Au3GaSbBi (P21/m)

This crystal was built from Au3InSbBi (P21/m) by replacing In by Ga.

How was it computed?
Structure relaxed by PBEsol in the program VASP. Also run on that structure: the hybrid HSE06 (VASP). Relaxed separately: the machine-learned potential MACE-MPA-0.

Computing times, on virtual CPUs of a shared Intel Xeon server
Method | k-points | One run
PBEsol (VASP) | 4×7×4 | not given
r2SCAN (GPAW) | 4×7×4 | 6.3 min on 8 CPUs
rMS-RPBEl (VASP) | 4×7×4 | not given
HSE06 (VASP) | 4×8×4 | not given
MACE-MPA-0 | n/a | under 1 s on 1 CPU
One run is the wall time to compute the 12-atom cell from scratch, at fixed geometry with those k-points, plus any analysis of its bands, orbitals and charges, which differs between methods. HSE06 (VASP) takes its exact exchange from every second k-point along each axis.

HSE06 tends to make a metal's bands too wide and its moments too large, so a GGA is often nearer to measurement. The density of states is a broadened average over interpolated bands, and can be 20% or more from the value at the Fermi level itself.

Where are the atoms?
{"space_group": "P21/m (No. 11)", "abc_angstrom": [7.096, 4.15, 8.898], "angles": [90, 98.55, 90], "sites": [["Ga", "2e", 0.1684, 0.25, 0.4573], ["Sb", "2e", 0.3451, 0.75, 0.1271], ["Au", "2e", 0.0047, 0.25, 0.7031], ["Au", "2e", 0.0932, 0.25, 0.0867], ["Au", "2e", 0.6182, 0.25, 0.5481], ["Bi", "2e", 0.7073, 0.25, 0.2294]]}

What is known of its stability?
At 0 K, MACE-MPA-0 finds no imaginary vibration in a supercell of 24 atoms.

What does the calculation predict?
Formation energy (eV/atom): PBEsol gives −0.076, MACE-MPA-0 gives −0.078
Volume per atom (Å³): PBEsol gives 21.60, MACE-MPA-0 gives 22.85
Bulk modulus (GPa): MACE-MPA-0 gives 57
Density of states within 0.4 eV of E_F (states/eV per atom): PBEsol gives 0.37, HSE06 gives 0.28

It has no band gap in PBEsol. It has none in HSE06 either.